Relaxed structures: SiGe

The amount of Bi in SiGe was varied, by putting it in place of one Ge atom (site 4 of 5) in cells of 50, 30 and 20 atoms. In each cell the atoms and the lattice relaxed.

Bi substituting for Ge (site 4 of 5) in SiGe (Cm), 4% Bi, relaxed in PBEsol:
50
Lattice="-4.7494 0 8.3785 8.3212 0 8.384 6.5353 9.8349 0.0028" pbc="T T T"
Si 2.404 3.911 0.45
Si 4.766 7.852 0.845
Ge 5.336 5.891 2.097
Ge 1.2 0 2.544
Ge 1.224 3.935 2.546
Si 1.803 1.962 3.8
Si 1.804 5.88 3.825
Si 8.338 7.873 3.803
Si 4.131 2.003 4.144
Si 4.123 5.891 4.174
Ge 4.901 0 5.198
Ge 4.78 3.939 5.417
Ge 4.75 7.853 5.405
Si 0.576 2.003 5.807
Si 7.147 3.944 5.849
Si 0.612 5.891 5.846
Si 7.112 7.832 5.81
Ge 0.902 0 7.061
Ge 7.703 1.976 7.116
Ge 1.161 3.933 7.118
Ge 7.696 5.902 7.121
Bi 3.571 0 7.56
Ge -2.948 1.958 7.573
Ge 3.583 3.986 7.565
Ge 10.118 5.849 7.568
Ge 3.588 7.876 7.576
Si -2.376 0 8.83
Si 4.19 5.924 8.831
Si 4.248 2.156 8.946
Si 10.784 7.679 8.948
Si -0.072 0 9.24
Si 6.552 1.983 9.227
Si -0.029 3.949 9.198
Si 6.506 5.886 9.2
Ge 0.571 1.987 10.439
Ge 7.106 7.848 10.442
Ge 7.101 0 10.472
Ge 7.122 3.944 10.478
Ge 3.01 5.9 10.927
Ge 2.986 1.986 10.969
Ge 9.521 7.849 10.972
Si 3.619 0 12.179
Si 3.59 3.955 12.207
Si 5.917 7.832 12.526
Si 5.935 0 12.564
Si 5.909 3.944 12.556
Ge 6.536 1.982 13.786
Ge 6.566 5.896 13.798
Si 2.454 0 14.216
Ge 9.489 7.859 15.497

Bi substituting for Ge (site 4 of 5) in SiGe (Cm), 6.67% Bi, relaxed in PBEsol:
30
Lattice="-6.5515 -5.9171 -0.0057 -6.5515 5.9171 -0.0057 4.7574 0 -8.3996" pbc="T T T"
Si -5.959 0 -7.95
Si 0.672 -2.152 -7.835
Si 0.672 2.152 -7.835
Si -3.573 -3.941 -7.574
Si -3.573 3.941 -7.574
Si -3.654 0 -7.532
Ge -2.989 -1.979 -6.33
Ge 3.527 0 -6.31
Ge -2.989 1.979 -6.33
Ge -7.156 0 -5.865
Ge -0.57 -1.981 -5.797
Ge -0.57 1.981 -5.797
Si -6.548 -1.946 -4.582
Si 0.069 0 -4.586
Si -6.548 1.946 -4.582
Si -4.216 -1.995 -4.265
Si -4.216 1.995 -4.265
Si 2.378 0 -4.204
Ge -3.427 0 -3.208
Ge -3.575 -3.928 -2.988
Ge -3.575 3.928 -2.988
Si -7.764 -1.997 -2.57
Si -1.118 0 -2.567
Si -7.764 1.997 -2.57
Ge -7.175 -3.944 -1.283
Ge -7.441 0 -1.306
Ge -7.175 3.944 -1.283
Ge -4.75 -3.978 -0.821
Bi -4.757 0 -0.834
Ge -4.75 3.978 -0.821

Bi substituting for Ge (site 4 of 5) in SiGe (Cm), 10% Bi, relaxed in PBEsol:
20
Lattice="6.5559 -1.9725 0.0034 -0.023 -7.9661 0.0096 -1.7851 1.9965 -8.4243" pbc="T T T"
Si 0.633 -6.158 -7.828
Si 0.675 -1.786 -7.85
Si 2.987 -1.952 -7.594
Si 2.933 -5.981 -7.524
Ge 3.538 -3.945 -6.36
Ge 3.587 -0.004 -6.331
Ge -0.588 -5.999 -5.78
Ge -0.592 -1.956 -5.816
Si 0.024 -3.974 -4.616
Si 0.023 0.001 -4.543
Si 2.343 -3.929 -4.278
Si 2.365 -0.023 -4.253
Ge 3.073 -5.945 -3.218
Ge 2.994 -1.991 -2.997
Si 5.381 -5.931 -2.588
Si 5.354 -2.002 -2.541
Ge 5.655 -7.944 -1.305
Ge 5.917 -3.971 -1.276
Bi 1.789 -5.966 -0.801
Ge 1.795 -1.987 -0.835
